Crystal record: Cs4Tl4Te4SeS (P-1)

This crystal was built from Cs2Tl2Te2S (C2/m) by replacing 50% of the S by Se in an ordered pattern.

The geometry is from r2SCAN (VASP, 450 eV cutoff) under symmetry constraints. Values from PBEsol (VASP) and the machine-learned potential PET-OMAD-S follow a separate relaxation.

Computing times, on virtual CPUs of a shared Intel Xeon server
Method | k-points | One run
r2SCAN (VASP) | 5×5×4 | not given
r2SCAN (GPAW) | 5×5×4 | 24 min on 8 CPUs
PBEsol (VASP) | 5×5×4 | not given
MVS (VASP) | 5×5×4 | not given
HSE06 (VASP) | 3×3×2 | not given
PET-OMAD-S | n/a | under 1 s on 1 CPU
One run is the wall time to compute the 14-atom cell from scratch, at fixed geometry with those k-points, plus any analysis of its bands, orbitals and charges, which differs between methods.

A machine-learned potential finds that this structure, once disturbed, distorts and gains at least 9 meV per atom. The formation energy's elemental references include the S8 molecule.

The crystal is triclinic (P-1). Its primitive cell in extended XYZ format, in Å:
14
Lattice="7.9685 -2.4413 0.0176 2.9012 2.4459 7.7929 -0.0042 -9.7777 -0.0006" pbc="T T T"
Se 0 0 0
S -0.002 -4.889 0
Te 7.055 -2.46 5.659
Te 7.111 -7.311 5.691
Te 3.811 -7.313 2.151
Te 3.754 -2.462 2.119
Cs 3.651 -0.047 5.319
Cs 3.641 -4.84 5.322
Cs 7.214 -9.726 2.491
Cs 7.225 -4.933 2.488
Tl 2.652 -9.755 0.652
Tl 2.568 -4.908 0.62
Tl 8.214 -0.018 7.158
Tl 8.297 -4.865 7.19

At 0 K, PET-OMAD-S finds it unstable, with imaginary vibration at the zone centre (down to 49i cm⁻¹).

Property | Method and value
Formation energy (eV/atom) | r2SCAN gives −0.791, PBEsol gives −0.631, PET-OMAD-S gives −0.636
Volume per atom (Å³) | r2SCAN gives 43.34, PBEsol gives 41.24, PET-OMAD-S gives 41.54
Bulk modulus (GPa) | PET-OMAD-S gives 15

It has no band gap in r2SCAN.